Relaxed structures: TaAsCl

The As and Cl atoms of TaAsCl were arranged in different patterns on the sites that they share. All patterns used one cell of 12 atoms with 8 of these sites, and the atoms and the lattice relaxed.

TaAsCl (P-6m2), P-6m2 order with 33% unlike pairs, relaxed in PBE+D3(BJ) (VASP):
{"group": "P-6m2", "cell": {"a": 3.087, "c": 14.056}, "sites": [["As", "2g", 0, 0, 0.1445], ["Cl", "2h", "1/3", "2/3", 0.3715], ["Ta", "1e", "2/3", "1/3", 0], ["Ta", "1f", "2/3", "1/3", 0.5]]}

TaAsCl (P63mc), relaxed in PBE+D3(BJ) (VASP):
{"group": "P6_3mc", "cell": {"a": 3.105, "c": 14.055}, "sites": [["As", "2b", "1/3", "2/3", 0.1388], ["Cl", "2b", "1/3", "2/3", 0.8679], ["Ta", "2a", 0, 0, 0.4933]]}

TaAsCl (P-6m2), P-6m2 order with 0% unlike pairs, unstable to distortion according to a learned potential, relaxed in PBE+D3(BJ) (VASP):
{"group": "P-6m2", "cell": {"a": 3.233, "c": 24.592}, "sites": [["As", "2g", 0, 0, 0.1625], ["As", "2h", "1/3", "2/3", 0.0753], ["Cl", "2g", 0, 0, 0.3046], ["Cl", "2h", "1/3", "2/3", 0.4282], ["Ta", "1e", "2/3", "1/3", 0], ["Ta", "1f", "2/3", "1/3", 0.5], ["Ta", "2i", "2/3", "1/3", 0.2338]]}
